Relaxed structures: ZnInGa

In ZnInGa, a fraction x of the Ga atoms was replaced by Ge. Every composition used one cell of 12 atoms with 4 of these sites, and the atoms and the lattice relaxed.

ZnInGa (P-1), relaxed in PBEsol (our DFT code):
{"group": "P-1", "cell": {"a": 3.999, "b": 5.233, "c": 6.345, "alpha": 76.99, "beta": 71.67, "gamma": 67.8}, "sites": [["Ga", "2i", 0.1641, 0.2347, 0.4396], ["In", "2i", 0.4218, 0.3227, 0.835], ["Zn", "2i", 0.1435, 0.8959, 0.8166]]}

ZnInGa (P-1), relaxed in SOGGA11 (VASP):
{"group": "P-1", "cell": {"a": 4.14, "b": 5.384, "c": 6.549, "alpha": 77.37, "beta": 71.69, "gamma": 67.7}, "sites": [["Ga", "2i", 0.1602, 0.2397, 0.4407], ["In", "2i", 0.4233, 0.3226, 0.8333], ["Zn", "2i", 0.146, 0.8955, 0.8136]]}

ZnInGa (P-1), relaxed in r2SCAN (our DFT code):
{"group": "P-1", "cell": {"a": 4.073, "b": 5.18, "c": 6.45, "alpha": 87.94, "beta": 71.62, "gamma": 67.11}, "sites": [["Ga", "2i", 0.3935, 0.7697, 0.4429], ["In", "2i", 0.262, 0.3159, 0.1609], ["Zn", "2i", 0.0399, 0.1066, 0.8141]]}

ZnInGa (P-1), relaxed in HSE06 (our DFT code):
{"group": "P-1", "cell": {"a": 4.088, "b": 5.273, "c": 6.502, "alpha": 77.18, "beta": 71.78, "gamma": 67.36}, "sites": [["Ga", "2i", 0.1637, 0.2325, 0.4403], ["In", "2i", 0.4236, 0.3201, 0.8332], ["Zn", "2i", 0.1443, 0.8948, 0.8166]]}

Zn4In4Ga3Ge (P1), relaxed in r2SCAN (our DFT code):
12
Lattice="4.8098 -2.0424 -0.0618 0.5911 2.0362 6.0419 -4.8072 -6.1449 0.079" pbc="T T T"
In -1.415 -6.133 1.024
In -1.446 -2.058 1
Zn 0.596 -4.072 1.117
Zn 0.635 -0.018 1.105
Ga -3.408 -4.074 2.717
Ga 1.403 -2.066 2.676
Ge 4.079 -2.058 3.283
Ga -0.767 -4.104 3.404
Zn -0.041 -6.169 4.915
Zn -0.072 -2.043 4.91
In 1.975 -4.104 5.09
In 2.022 -0.008 5.113

Zn4In4Ga3Ge (P1), relaxed in HSE06 (our DFT code):
12
Lattice="4.8851 -2.0568 -0.0226 0.6471 2.0438 6.1068 -4.8713 -6.161 0.0387" pbc="T T T"
In -1.471 -2.064 1.029
In -1.437 -6.158 1.05
Zn 0.606 -4.082 1.124
Zn 0.641 -0.02 1.115
Ga -3.436 -4.082 2.698
Ga 1.477 -2.073 2.693
Ge 4.169 -2.07 3.37
Ga -0.767 -4.124 3.458
Zn 0.023 -6.198 4.982
Zn -0.019 -2.046 4.968
In 2.067 -4.114 5.118
In 2.112 -0.013 5.132

Zn2In2GaGe (P1), relaxed in PBEsol (our DFT code):
12
Lattice="5.0164 -2.0489 -0.0925 0.5512 1.9774 5.9124 -4.8885 -5.881 0.0873" pbc="T T T"
In -1.423 -5.941 0.989
In -1.487 -1.976 0.991
Zn 0.703 -3.963 1.077
Zn 0.639 0.002 1.08
Ga 1.518 -1.984 2.61
Ga -3.434 -3.9 2.7
Ge 4.195 -2.052 3.199
Ge -0.758 -3.968 3.288
Zn -0.008 -5.953 4.809
Zn -0.071 -1.988 4.812
In 2.132 -3.978 4.943
In 2.068 -0.013 4.946

Zn2In2GaGe (P1), relaxed in SOGGA11 (VASP):
12
Lattice="5.225 -2.1501 -0.1495 0.4893 2.0267 6.0304 -5.0164 -5.9871 0.1385" pbc="T T T"
In -1.427 -6.093 1.07
Zn 0.777 -4.064 1.088
In -1.531 -2.025 1.075
Zn 0.673 0.005 1.094
Ga 1.621 -2.03 2.688
Ga -3.499 -3.948 2.832
Ge 4.324 -2.162 3.171
Ge -0.797 -4.08 3.315
Zn -0.057 -6.115 4.874
Zn -0.162 -2.046 4.879
In 2.185 -4.086 5.012
In 2.08 -0.017 5.017

Zn2In2GaGe (P1), relaxed in r2SCAN (our DFT code):
12
Lattice="4.8752 -1.9662 -0.1156 0.5751 2.0566 6.0055 -4.9676 -6.1738 0.0953" pbc="T T T"
In -1.552 -6.117 0.993
In -1.506 -2.047 1.003
Zn 0.567 -4.074 1.083
Zn 0.613 -0.004 1.093
Ga 1.432 -2.037 2.635
Ga -3.489 -4.141 2.74
Ge 4.101 -1.946 3.215
Ge -0.821 -4.05 3.32
Zn -0.203 -6.078 4.838
Zn -0.157 -2.008 4.848
In 1.933 -4.034 5.067
In 1.979 0.036 5.077

Zn2In2GaGe (P1), relaxed in HSE06 (our DFT code):
12
Lattice="5.0494 -2.071 -0.1029 0.555 2.0238 6.0315 -4.9538 -6.0257 0.0941" pbc="T T T"
In -1.459 -6.068 1.034
In -1.507 -2.02 1.038
Zn 0.679 -4.046 1.09
Zn 0.631 0.003 1.094
Ga 1.54 -2.029 2.66
Ga -3.462 -4.006 2.759
Ge 4.251 -2.069 3.247
Ge -0.751 -4.047 3.345
Zn -0.064 -6.074 4.882
Zn -0.111 -2.026 4.886
In 2.103 -4.052 5.048
In 2.055 -0.003 5.052

Zn4In4GaGe3 (P1), relaxed in r2SCAN (our DFT code):
12
Lattice="5.0662 -2.1062 -0.138 0.5182 2.0266 5.9136 -4.9287 -5.9456 0.1047" pbc="T T T"
In -1.399 -6.021 0.988
In -1.521 -1.985 0.977
Zn 0.7 -3.961 1.08
Zn 0.668 -0.032 1.095
Ge 1.548 -2.007 2.64
Ga -3.488 -3.918 2.692
Ge 4.208 -2.096 3.121
Ge -0.816 -4.034 3.283
Zn -0.016 -6.063 4.768
Zn -0.119 -1.998 4.772
In 2.072 0.003 4.915
In 2.097 -4.04 4.952

Zn4In4GaGe3 (P1), relaxed in HSE06 (our DFT code):
12
Lattice="5.1092 -2.1089 -0.1052 0.5659 2.0381 5.9743 -4.9848 -5.9871 0.0733" pbc="T T T"
In -1.418 -6.063 1.021
In -1.542 -1.993 1.012
Zn 0.701 -3.976 1.082
Zn 0.674 -0.04 1.1
Ga -3.49 -3.951 2.677
Ge 1.56 -2.018 2.669
Ge 4.244 -2.102 3.193
Ge -0.781 -4.05 3.33
Zn 0.005 -6.104 4.82
Zn -0.09 -1.998 4.835
In 2.13 0.006 4.936
In 2.15 -4.058 4.979

ZnInGe (P-1), relaxed in PBEsol (our DFT code):
{"group": "P-1", "cell": {"a": 3.991, "b": 5.443, "c": 6.166, "alpha": 87.67, "beta": 71.32, "gamma": 68.58}, "sites": [["Ge", "2i", 0.3999, 0.7563, 0.4455], ["In", "2i", 0.2588, 0.3212, 0.162], ["Zn", "2i", 0.0384, 0.1111, 0.8125]]}

ZnInGe (P-1), relaxed in r2SCAN (our DFT code) (doubtful: it relaxed to a cell whose proportions differ from the given one's by over 8%):
{"group": "P-1", "cell": {"a": 3.996, "b": 5.482, "c": 6.051, "alpha": 86.53, "beta": 71.82, "gamma": 73.26}, "sites": [["Ge", "2i", 0.4037, 0.739, 0.4519], ["In", "2i", 0.2605, 0.3219, 0.1554], ["Zn", "2i", 0.0467, 0.1075, 0.7997]]}

ZnInGe (P-1), relaxed in HSE06 (our DFT code) (doubtful: this method may have relaxed the cell to another structure than the given one):
{"group": "P-1", "cell": {"a": 4.031, "b": 5.508, "c": 6.126, "alpha": 87.12, "beta": 71.65, "gamma": 72.73}, "sites": [["Ge", "2i", 0.4035, 0.7381, 0.4484], ["In", "2i", 0.2583, 0.323, 0.1614], ["Zn", "2i", 0.0486, 0.1068, 0.8006]]}
